Crystal record: Zn3TiRh4 (P4/mmm)

This crystal was derived from Mg3TiRh4 (P4/mmm) by replacing Mg by Al, then replacing Al by Zn.

Method
Structure relaxed by r2SCAN in our DFT code. Relaxed separately: PBEsol (our DFT code), the machine-learned potential PET-OMAD-S and BEEF-vdW (VASP).

Computing times, on virtual CPUs of a shared Intel Xeon server
Method | k-points | One run
r2SCAN (our DFT code) | 9×9×6 | 2.9 min on 1 CPU
PBEsol (our DFT code) | 9×9×6 | 2.7 min on 1 CPU
BEEF-vdW (VASP) | 9×9×6 | not given
r2SCAN (our DFT code, second run) | 9×9×6 | 95 s on 1 CPU
PET-OMAD-S | n/a | under 1 s on 1 CPU
One run is the wall time to compute the 8-atom cell from scratch, at fixed geometry with those k-points, plus any analysis of its bands, orbitals and charges, which differs between methods.

BEEF-vdW is a GGA with nonlocal correlation for dispersion forces, fitted with surface chemistry in mind. The density of states is a broadened average over interpolated bands, and can be 20% or more from the value at the Fermi level itself.

Structure
data_Zn3TiRh4
_symmetry_space_group_name_H-M 'P4/mmm'
_symmetry_Int_Tables_number 123
_cell_length_a 4.241
_cell_length_b 4.241
_cell_length_c 6.017
_cell_angle_alpha 90
_cell_angle_beta 90
_cell_angle_gamma 90
loop_
_atom_site_label
_atom_site_fract_x
_atom_site_fract_y
_atom_site_fract_z
Zn1 0 0 0
Zn2 0 0 0.5
Zn3 0.5 0.5 0
Ti1 0.5 0.5 0.5
Rh1 0 0.5 0.2487

Properties
Property | Method and value
Formation energy (eV/atom) | r2SCAN gives −0.678, PBEsol gives −0.610, PET-OMAD-S gives −0.616, BEEF-vdW gives −0.609
Volume per atom (Å³) | r2SCAN gives 13.53, PBEsol gives 13.35, PET-OMAD-S gives 13.33, BEEF-vdW gives 14.16
Bulk modulus (GPa) | PBEsol gives 209, PET-OMAD-S gives 193
Density of states at E_F (states/eV per atom) | r2SCAN gives 0.34, PBEsol gives 0.36, BEEF-vdW gives 0.39
Shear modulus (GPa) | PBEsol gives 87, PET-OMAD-S gives 79
Debye temperature from elasticity (K) | PBEsol gives 410, PET-OMAD-S gives 391

It has no band gap in r2SCAN, and the states at the Fermi level are mainly Rh d.

Stability
At 0 K, r2SCAN finds no imaginary vibration at the zone centre.